Relaxed structures: LiAg2SbS4

In LiAg2SbS4, every Ag atom was replaced by Cu or Au. Each began in the structure of LiAg2SbS4, and the atoms and the lattice relaxed within its symmetry.

LiAg2SbS4 (I-4), relaxed in optB86b-vdW (VASP):
{"group": "I-4", "cell": {"a": 5.75, "c": 11.176}, "sites": [["Ag", "2b", 0, 0, 0.5], ["Ag", "2d", 0, 0.5, 0.75], ["Li", "2a", 0, 0, 0], ["S", "8g", 0.2294, 0.2527, 0.124], ["Sb", "2c", 0, 0.5, 0.25]]}

LiAg2SbS4 (I-4), relaxed in HSE12s (our DFT code):
{"group": "I-4", "cell": {"a": 5.808, "c": 11.182}, "sites": [["Ag", "2b", 0, 0, 0.5], ["Ag", "2d", 0, 0.5, 0.75], ["Li", "2a", 0, 0, 0], ["S", "8g", 0.2205, 0.2595, 0.1268], ["Sb", "2c", 0, 0.5, 0.25]]}

LiAg2SbS4 (I-4), relaxed in LDA (SIESTA):
{"group": "I-4", "cell": {"a": 5.636, "c": 11.001}, "sites": [["Ag", "2b", 0, 0, 0.5], ["Ag", "2d", 0, 0.5, 0.75], ["Li", "2a", 0, 0, 0], ["S", "8g", 0.236, 0.2481, 0.122], ["Sb", "2c", 0, 0.5, 0.25]]}

LiCu2SbS4 (I-4), relaxed in PBEsol (our DFT code):
{"group": "I-4", "cell": {"a": 5.364, "c": 10.853}, "sites": [["Cu", "2b", 0, 0, 0.5], ["Cu", "2d", 0, 0.5, 0.75], ["Li", "2a", 0, 0, 0], ["S", "8g", 0.2289, 0.252, 0.6226], ["Sb", "2c", 0, 0.5, 0.25]]}

LiCu2SbS4 (I-4), relaxed in optB86b-vdW (VASP):
{"group": "I-4", "cell": {"a": 5.416, "c": 10.948}, "sites": [["Cu", "2b", 0, 0, 0.5], ["Cu", "2d", 0, 0.5, 0.75], ["Li", "2a", 0, 0, 0], ["S", "8g", 0.2319, 0.253, 0.6221], ["Sb", "2c", 0, 0.5, 0.25]]}

LiCu2SbS4 (I-4), relaxed in SOGGA11 (VASP):
{"group": "I-4", "cell": {"a": 5.391, "c": 10.891}, "sites": [["Cu", "2b", 0, 0, 0.5], ["Cu", "2d", 0, 0.5, 0.75], ["Li", "2a", 0, 0, 0], ["S", "8g", 0.241, 0.2583, 0.6201], ["Sb", "2c", 0, 0.5, 0.25]]}

LiCu2SbS4 (I-4), relaxed in HSE12s (our DFT code):
{"group": "I-4", "cell": {"a": 5.437, "c": 10.99}, "sites": [["Cu", "2b", 0, 0, 0.5], ["Cu", "2d", 0, 0.5, 0.75], ["Li", "2a", 0, 0, 0], ["S", "8g", 0.2446, 0.7545, 0.3745], ["Sb", "2c", 0, 0.5, 0.25]]}

LiCu2SbS4 (I-4), relaxed in HSE06 (VASP):
{"group": "I-4", "cell": {"a": 5.425, "c": 11.007}, "sites": [["Cu", "2b", 0, 0, 0.5], ["Cu", "2d", 0, 0.5, 0.75], ["Li", "2a", 0, 0, 0], ["S", "8g", 0.242, 0.2456, 0.6252], ["Sb", "2c", 0, 0.5, 0.25]]}

LiAu2SbS4 (I-4), unstable to distortion according to a learned potential, relaxed in PBEsol (our DFT code) (doubtful: two programs disagree under PBEsol):
{"group": "I-4", "cell": {"a": 5.602, "c": 11.408}, "sites": [["Au", "2b", 0, 0, 0.5], ["Au", "2d", 0, 0.5, 0.75], ["Li", "2a", 0, 0, 0], ["S", "8g", 0.2445, 0.2516, 0.125], ["Sb", "2c", 0, 0.5, 0.25]]}

LiAu2SbS4 (I-4), unstable to distortion according to a learned potential, relaxed in optB86b-vdW (VASP):
{"group": "I-4", "cell": {"a": 5.667, "c": 11.408}, "sites": [["Au", "2b", 0, 0, 0.5], ["Au", "2d", 0, 0.5, 0.75], ["Li", "2a", 0, 0, 0], ["S", "8g", 0.2398, 0.2497, 0.124], ["Sb", "2c", 0, 0.5, 0.25]]}

LiAu2SbS4 (I-4), unstable to distortion according to a learned potential, relaxed in SOGGA11 (VASP):
{"group": "I-4", "cell": {"a": 5.797, "c": 11.526}, "sites": [["Au", "2b", 0, 0, 0.5], ["Au", "2d", 0, 0.5, 0.75], ["Li", "2a", 0, 0, 0], ["S", "8g", 0.2367, 0.2557, 0.1265], ["Sb", "2c", 0, 0.5, 0.25]]}

LiAu2SbS4 (I-4), unstable to distortion according to a learned potential, relaxed in HSE12s (our DFT code):
{"group": "I-4", "cell": {"a": 5.68, "c": 11.355}, "sites": [["Au", "2b", 0, 0, 0.5], ["Au", "2d", 0, 0.5, 0.75], ["Li", "2a", 0, 0, 0], ["S", "8g", 0.2315, 0.2571, 0.1272], ["Sb", "2c", 0, 0.5, 0.25]]}

LiAu2SbS4 (I-4), unstable to distortion according to a learned potential, relaxed in HSE06 (VASP):
{"group": "I-4", "cell": {"a": 5.667, "c": 11.396}, "sites": [["Au", "2b", 0, 0, 0.5], ["Au", "2d", 0, 0.5, 0.75], ["Li", "2a", 0, 0, 0], ["S", "8g", 0.2339, 0.2564, 0.127], ["Sb", "2c", 0, 0.5, 0.25]]}

LiAu2SbS4 (I-4), unstable to distortion according to a learned potential, relaxed in LDA (SIESTA):
{"group": "I-4", "cell": {"a": 5.589, "c": 11.199}, "sites": [["Au", "2b", 0, 0, 0.5], ["Au", "2d", 0, 0.5, 0.75], ["Li", "2a", 0, 0, 0], ["S", "8g", 0.2423, 0.2451, 0.1219], ["Sb", "2c", 0, 0.5, 0.25]]}

LiAu2SbS4 (I-4), held on the lattice of LiAg2SbS4, relaxed in r2SCAN (our DFT code):
{"group": "I-4", "cell": {"a": 5.776, "c": 11.172}, "sites": [["Au", "2b", 0, 0, 0.5], ["Au", "2d", 0, 0.5, 0.75], ["Li", "2a", 0, 0, 0], ["S", "8g", 0.2377, 0.2563, 0.1262], ["Sb", "2c", 0, 0.5, 0.25]]}

LiAu2SbS4 (I-4), held on the lattice of LiAg2SbS4, relaxed in PBEsol (our DFT code):
{"group": "I-4", "cell": {"a": 5.675, "c": 11.191}, "sites": [["Au", "2b", 0, 0, 0.5], ["Au", "2d", 0, 0.5, 0.75], ["Li", "2a", 0, 0, 0], ["S", "8g", 0.2444, 0.2521, 0.1248], ["Sb", "2c", 0, 0.5, 0.25]]}

LiAu2SbS4 (I-4), held on the lattice of LiAg2SbS4, relaxed in optB86b-vdW (VASP):
{"group": "I-4", "cell": {"a": 5.751, "c": 11.176}, "sites": [["Au", "2b", 0, 0, 0.5], ["Au", "2d", 0, 0.5, 0.75], ["Li", "2a", 0, 0, 0], ["S", "8g", 0.2398, 0.2506, 0.1238], ["Sb", "2c", 0, 0.5, 0.25]]}

LiAu2SbS4 (I-4), held on the lattice of LiAg2SbS4, relaxed in SOGGA11 (VASP):
{"group": "I-4", "cell": {"a": 5.987, "c": 11.487}, "sites": [["Au", "2b", 0, 0, 0.5], ["Au", "2d", 0, 0.5, 0.75], ["Li", "2a", 0, 0, 0], ["S", "8g", 0.2364, 0.2616, 0.1281], ["Sb", "2c", 0, 0.5, 0.25]]}

LiAu2SbS4 (I-4), held on the lattice of LiAg2SbS4, relaxed in HSE12s (our DFT code):
{"group": "I-4", "cell": {"a": 5.808, "c": 11.183}, "sites": [["Au", "2b", 0, 0, 0.5], ["Au", "2d", 0, 0.5, 0.75], ["Li", "2a", 0, 0, 0], ["S", "8g", 0.2316, 0.2604, 0.1277], ["Sb", "2c", 0, 0.5, 0.25]]}

LiAu2SbS4 (I-4), held on the lattice of LiAg2SbS4, relaxed in HSE06 (VASP):
{"group": "I-4", "cell": {"a": 5.789, "c": 11.222}, "sites": [["Au", "2b", 0, 0, 0.5], ["Au", "2d", 0, 0.5, 0.75], ["Li", "2a", 0, 0, 0], ["S", "8g", 0.2341, 0.2595, 0.1275], ["Sb", "2c", 0, 0.5, 0.25]]}
